Relaxed structures: LiCo2O4

The amount of Fe in LiCo2O4 was varied, by putting it in place of one Co atom (site 2 of 2) in cells of 28 and 14 atoms. In each cell the atoms and the lattice relaxed.

Fe substituting for Co (site 2 of 2) in LiCo2O4 (P2/m), 12.5% Fe, spin-polarized, relaxed in PBE:
{"group": "C2/m", "cell": {"a": 9.724, "b": 11.323, "c": 5.766, "beta": 122.65}, "sites": [["Co", "2b", 0, 0.5, 0], ["Co", "4g", 0, 0.2499, 0], ["Co", "8j", 0.2498, 0.125, 0.0004], ["Fe", "2a", 0, 0, 0], ["Li", "8j", 0.2462, 0.3741, 0.4942], ["O", "4i", 0.2306, 0, 0.2099], ["O", "4i", 0.2309, 0.5, 0.2035], ["O", "8j", 0.016, 0.1236, 0.7993], ["O", "8j", 0.0199, 0.3743, 0.8053], ["O", "8j", 0.2308, 0.2505, 0.2041]]}

Fe substituting for Co (site 2 of 2) in LiCo2O4 (P2/m), 25% Fe, spin-polarized, relaxed in PBE:
{"group": "C2/m", "cell": {"a": 9.714, "b": 5.66, "c": 5.77, "beta": 122.37}, "sites": [["Co", "2b", 0, 0.5, 0], ["Co", "4e", 0.25, 0.25, 0], ["Fe", "2a", 0, 0, 0], ["Li", "4f", 0.25, 0.25, 0.5], ["O", "4i", 0.2301, 0.5, 0.2035], ["O", "4i", 0.2301, 0, 0.207], ["O", "8j", 0.0171, 0.2478, 0.8008]]}
